Relaxed structures: Ti2InN

In Ti2InN, every Ti atom was replaced by V, Zr or Sn. Each began in the structure of Ti2InN, and the atoms and the lattice relaxed within its symmetry.

Ti2InN (R3m), relaxed in r2SCAN (VASP):
{"group": "R3m", "cell": {"a": 3.064, "c": 21.2}, "sites": [["In", "3a", 0, 0, 0.4469], ["N", "3a", 0, 0, 0.6148], ["Ti", "3a", 0, 0, 0.0006], ["Ti", "3a", 0, 0, 0.2273]]}

Ti2InN (R3m), relaxed in PBEsol (VASP):
{"group": "R3m", "cell": {"a": 3.044, "c": 20.983}, "sites": [["In", "3a", 0, 0, 0.4469], ["N", "3a", 0, 0, 0.6146], ["Ti", "3a", 0, 0, 0.0003], ["Ti", "3a", 0, 0, 0.2278]]}

Ti2InN (R3m), relaxed in SG4 (VASP):
{"group": "R3m", "cell": {"a": 3.042, "c": 21.025}, "sites": [["In", "3a", 0, 0, 0.4469], ["N", "3a", 0, 0, 0.6146], ["Ti", "3a", 0, 0, 0.0003], ["Ti", "3a", 0, 0, 0.2278]]}

V2InN (R3m), relaxed in PBEsol (VASP):
{"group": "R3m", "cell": {"a": 2.961, "c": 20.109}, "sites": [["In", "3a", 0, 0, 0.4469], ["N", "3a", 0, 0, 0.6145], ["V", "3a", 0, 0, 0.2296], ["V", "3a", 0, 0, 0.9988]]}

V2InN (R3m), relaxed in SG4 (VASP):
{"group": "R3m", "cell": {"a": 2.959, "c": 20.147}, "sites": [["In", "3a", 0, 0, 0.4469], ["N", "3a", 0, 0, 0.6145], ["V", "3a", 0, 0, 0.2296], ["V", "3a", 0, 0, 0.9988]]}

Zr2InN (R3m), relaxed in PBEsol (VASP):
{"group": "R3m", "cell": {"a": 3.256, "c": 22.308}, "sites": [["In", "3a", 0, 0, 0.447], ["N", "3a", 0, 0, 0.6146], ["Zr", "3a", 0, 0, 0.0032], ["Zr", "3a", 0, 0, 0.2249]]}

Zr2InN (R3m), relaxed in SG4 (VASP):
{"group": "R3m", "cell": {"a": 3.253, "c": 22.338}, "sites": [["In", "3a", 0, 0, 0.447], ["N", "3a", 0, 0, 0.6145], ["Zr", "3a", 0, 0, 0.0031], ["Zr", "3a", 0, 0, 0.225]]}

Sn2InN (R3m), unstable to distortion according to a learned potential, relaxed in r2SCAN (VASP):
{"group": "R3m", "cell": {"a": 3.297, "c": 26.978}, "sites": [["In", "3a", 0, 0, 0.5567], ["N", "3a", 0, 0, 0.3722], ["Sn", "3a", 0, 0, 0.7828], ["Sn", "3a", 0, 0, 0.9987]]}

Sn2InN (R3m), unstable to distortion according to a learned potential, relaxed in PBEsol (VASP):
{"group": "R3m", "cell": {"a": 3.275, "c": 26.341}, "sites": [["In", "3a", 0, 0, 0.5555], ["N", "3a", 0, 0, 0.3767], ["Sn", "3a", 0, 0, 0.7802], ["Sn", "3a", 0, 0, 0.9979]]}

Sn2InN (R3m), unstable to distortion according to a learned potential, relaxed in SG4 (VASP):
{"group": "R3m", "cell": {"a": 3.264, "c": 26.163}, "sites": [["In", "3a", 0, 0, 0.4445], ["N", "3a", 0, 0, 0.6223], ["Sn", "3a", 0, 0, 0.0026], ["Sn", "3a", 0, 0, 0.2202]]}

Zr2InN (R3m), held on the lattice of Ti2InN, relaxed in r2SCAN (VASP):
{"group": "R3m", "cell": {"a": 3.063, "c": 21.204}, "sites": [["In", "3a", 0, 0, 0.5528], ["N", "3a", 0, 0, 0.3857], ["Zr", "3a", 0, 0, 0.778], ["Zr", "3a", 0, 0, 0.9939]]}

Zr2InN (R3m), held on the lattice of Ti2InN, relaxed in PBEsol (VASP):
{"group": "R3m", "cell": {"a": 3.044, "c": 20.983}, "sites": [["In", "3a", 0, 0, 0.4473], ["N", "3a", 0, 0, 0.6141], ["Zr", "3a", 0, 0, 0.0062], ["Zr", "3a", 0, 0, 0.2221]]}

Zr2InN (R3m), held on the lattice of Ti2InN, relaxed in SG4 (VASP):
{"group": "R3m", "cell": {"a": 3.042, "c": 21.025}, "sites": [["In", "3a", 0, 0, 0.4473], ["N", "3a", 0, 0, 0.6141], ["Zr", "3a", 0, 0, 0.0061], ["Zr", "3a", 0, 0, 0.2222]]}
